Crystal record: Fe6InO8 (Fm-3m)

The starting structure is that of Cu6InO8 (R-3m), with Cu replaced by Fe.

Method
VASP relaxed the atoms and the lattice in PBE+U, with PBE PAW potentials (O, Fe_pv, In_d), a 520 eV cutoff, Gaussian smearing of 0.05 eV, U = 5.3 eV on Fe d and 4×4×4 k-points along the computed cell's own vectors. r2SCAN was run once at that geometry, with no U, from the same starting spins. The spins are collinear and spin–orbit coupling is left out, so no moment has an orbital part. An atom's moment is the part within a sphere round it, so the atoms' moments needn't add up to the cell's. In a test, such moments on V to Ni lay typically 0.2 to 0.4 μB from measured ordered moments. In a test, a search of spin orders like the one below ended with antiparallel spins for three in four known antiferromagnets, and with parallel ones for seven in eight ferromagnets.

Computing times, on virtual CPUs of a shared server
Method | k-points | Work | Runs | Total CPU time
PBE+U (VASP) | 4×4×4 | 1 cell of 15 atoms, relaxed | 5 | 2.4 h
r2SCAN (VASP) | 4×4×4 | 1 cell of 15 atoms, fixed geometry | 1 | 15 min
A total includes any relaxation, mostly from another method's geometry, and further runs for band edges, spin states, other properties or references, whose cells and meshes can differ.

A machine-learned potential finds that the relaxed structure, once disturbed, distorts and gains about 9 meV per atom or more. In a metal, r2SCAN tends to overstate moments. The PBE+U formation energy is against the pure elements, each relaxed by the same method but with no U on Fe. It includes the fitted corrections of Wang et al. (2021) that the Materials Project uses: −0.687 eV for each O and −2.256 eV for each Fe. In a test on known compounds, such values lay typically 0.05 eV per atom from measured enthalpies, and over 0.18 in one case of ten. It doesn't show whether the crystal is stable against other compounds.

Results
Net spin moment of the 15-atom cell: PBE+U gives 23.00 μB, r2SCAN gives 22.99 μB
Formation energy: PBE+U gives −1.481 eV/atom
Volume: PBE+U gives 14.61 Å³ per atom

In PBE+U the state given has parallel spins, and no gap or one of under 0.1 eV. Its spins started with sizes of 5 μB on Fe. The crystal was first relaxed from a start with parallel spins, and two other patterns of signs were then tried at that geometry. The first state is the one given. The nearest other had antiparallel spins that cancel, and lay 17 meV per atom of Fe above it. An order that wasn't tried may lie lower. The relaxation kept the symmetry of the atoms and their starting spins. Any distortions of under 0.02 Å were then averaged out. The crystal started in the space group R-3m and ended in Fm-3m.

Structure
The crystal is cubic (Fm-3m). Its 15-atom cell in fractional coordinates:
a, b, c = 6.767, 6.767, 6.767 Å; α, β, γ = 60°, 60°, 60°
O 0.8588 0.8588 0.4236
O 0.8588 0.4236 0.8588
O 0.8588 0.8588 0.8588
O 0.1412 0.5764 0.1412
O 0.4236 0.8588 0.8588
O 0.5764 0.1412 0.1412
O 0.1412 0.1412 0.5764
O 0.1412 0.1412 0.1412
Fe 0.5 0 0.5
Fe 0.5 0 0
Fe 0.5 0.5 0
Fe 0 0.5 0
Fe 0 0.5 0.5
Fe 0 0 0.5
In 0 0 0

Spin moments in μB, in the same order of atoms:
PBE+U: 0.05 0.05 0.05 0.05 0.05 0.05 0.05 0.05 3.70 3.70 3.70 3.70 3.70 3.70 0.05
r2SCAN: 0.15 0.15 0.15 0.15 0.15 0.15 0.15 0.15 3.58 3.58 3.58 3.58 3.58 3.58 0.06